Relaxed structures: PtNiGeSi

Biaxial strain was applied to PtNiGeSi in the (010) plane. Positive strain is tensile. Indices refer to the conventional cell of the ordered crystal (Pm). The atoms and the rest of the lattice relaxed, so that the only stress is the imposed one.

PtNiGeSi (Pm), -2% biaxial strain in the (010) plane, relaxed in PBE:
{"group": "Pm", "cell": {"a": 5.326, "b": 3.659, "c": 5.89, "beta": 90.25}, "sites": [["Ge", "1b", 0.34, 0.5, 0.0921], ["Ge", "1b", 0.7943, 0.5, 0.4104], ["Ni", "1a", 0.5021, 0, 0.3145], ["Ni", "1b", 0.4918, 0.5, 0.6962], ["Pt", "1a", 0.001, 0, 0.1926], ["Pt", "1b", 0.997, 0.5, 0.7999], ["Si", "1a", 0.2027, 0, 0.5891], ["Si", "1a", 0.6712, 0, 0.9052]]}

PtNiGeSi (Pm), -1% biaxial strain in the (010) plane, relaxed in PBE:
{"group": "Pm", "cell": {"a": 5.38, "b": 3.617, "c": 5.95, "beta": 90.25}, "sites": [["Ge", "1b", 0.339, 0.5, 0.089], ["Ge", "1b", 0.7936, 0.5, 0.4135], ["Ni", "1a", 0.5009, 0, 0.3146], ["Ni", "1b", 0.4926, 0.5, 0.6964], ["Pt", "1a", 0.0001, 0, 0.1932], ["Pt", "1b", 0.9982, 0.5, 0.7992], ["Si", "1a", 0.2028, 0, 0.5859], ["Si", "1a", 0.6729, 0, 0.9081]]}

PtNiGeSi (Pm), +1% biaxial strain in the (010) plane, relaxed in PBE:
{"group": "Pm", "cell": {"a": 5.489, "b": 3.532, "c": 6.071, "beta": 90.25}, "sites": [["Ge", "1b", 0.3371, 0.5, 0.0835], ["Ge", "1b", 0.7919, 0.5, 0.4192], ["Ni", "1a", 0.4985, 0, 0.3147], ["Ni", "1b", 0.4944, 0.5, 0.6972], ["Pt", "1a", 0.9981, 0, 0.1945], ["Pt", "1b", 0.0006, 0.5, 0.7974], ["Si", "1a", 0.2034, 0, 0.5803], ["Si", "1a", 0.676, 0, 0.9132]]}

PtNiGeSi (Pm), +2% biaxial strain in the (010) plane, relaxed in PBE:
{"group": "Pm", "cell": {"a": 5.543, "b": 3.491, "c": 6.131, "beta": 90.25}, "sites": [["Ge", "1b", 0.3364, 0.5, 0.081], ["Ge", "1b", 0.7912, 0.5, 0.4219], ["Ni", "1a", 0.4973, 0, 0.315], ["Ni", "1b", 0.4951, 0.5, 0.6974], ["Pt", "1a", 0.997, 0, 0.195], ["Pt", "1b", 0.0019, 0.5, 0.7965], ["Si", "1a", 0.2037, 0, 0.5778], ["Si", "1a", 0.6774, 0, 0.9154]]}

PtNiGeSi (Pm), +2% biaxial strain in the (010) plane, other dimensions held, relaxed in PBE:
{"group": "Pm", "cell": {"a": 5.543, "b": 3.574, "c": 6.131, "beta": 90.25}, "sites": [["Ge", "1b", 0.3343, 0.5, 0.0838], ["Ge", "1b", 0.7906, 0.5, 0.4184], ["Ni", "1a", 0.4959, 0, 0.314], ["Ni", "1b", 0.4971, 0.5, 0.6996], ["Pt", "1a", 0.9957, 0, 0.1951], ["Pt", "1b", 0.003, 0.5, 0.7954], ["Si", "1a", 0.204, 0, 0.5809], ["Si", "1a", 0.6793, 0, 0.9128]]}
